Crystal record: HfZrCTe (P-6m2)

HfZrCTe was modelled from HfZrCS (P-6m2) by replacing S by Te.

Structure relaxed by r2SCAN in our DFT code. Relaxed separately: PBEsol (our DFT code) and the machine-learned potential PET-OMAD-S.

Computing times, on virtual CPUs of a shared AMD EPYC server
Method | k-points | One run
r2SCAN (our DFT code) | 12×12×3 | 70 s on 1 CPU
PBEsol (our DFT code) | 12×12×3 | 41 s on 1 CPU
MS-B86bl (VASP) | 12×12×3 | not given
rSCAN (VASP) | 12×12×3 | not given
HSE06 (our DFT code) | 10×10×3 | 36 s on 8 CPUs
PET-OMAD-S | n/a | under 1 s on 1 CPU
One run is the wall time to compute the 8-atom cell from scratch, at fixed geometry with those k-points, plus any analysis of its bands, orbitals and charges, which differs between methods.

The formation energy's elemental references include diamond-cubic C. The resistivity is only the part that phonons cause in a perfect, ordered crystal, by the Boltzmann equation with harmonic phonons and no thermal expansion. In tests, half of 74 compounds measured 1.1 to 2 times r2SCAN's value, or 1.2 to 2.1 times PBEsol's, in part from their defects. A quarter measured more, carbides often several times as much, and a few about a third less than was computed. Spin-orbit coupling is left out, and can matter with Hf: in tests with Ta, W, Re, Ir and Pt, leaving it out put the resistivity 4 to 36% low. The mean over directions is the inverse of the mean conductivity, and is near a polycrystal's value.

The crystal is hexagonal (P-6m2). Its primitive cell in POSCAR format:
HfZrCTe
1.0
3.5414 0 0
-1.7707 3.067 0
0 0 13.1844
C Te Zr Hf
2 2 2 2
Direct
0.6667 0.3333 0.2552
0.6667 0.3333 0.7448
0 0 0
0.3333 0.6667 0.5
0.3333 0.6667 0.1627
0.3333 0.6667 0.8373
0 0 0.3388
0 0 0.6612

Method | Formation energy (eV/atom) | Volume per atom (Å³) | Resistivity from phonons at 300 K (mean over directions), in μΩ cm | Bulk modulus (GPa)
r2SCAN | −1.031 | 17.90 | 17.4 | n/a
PBEsol | −0.976 | 17.35 | 14.4 | 152
PET-OMAD-S | −0.986 | 17.40 | n/a | 141

It has no band gap in r2SCAN, and the states at the Fermi level are mainly Zr d and Hf d. It has none in HSE06 either.

At 0 K, r2SCAN finds no imaginary vibration in a supercell of 256 atoms.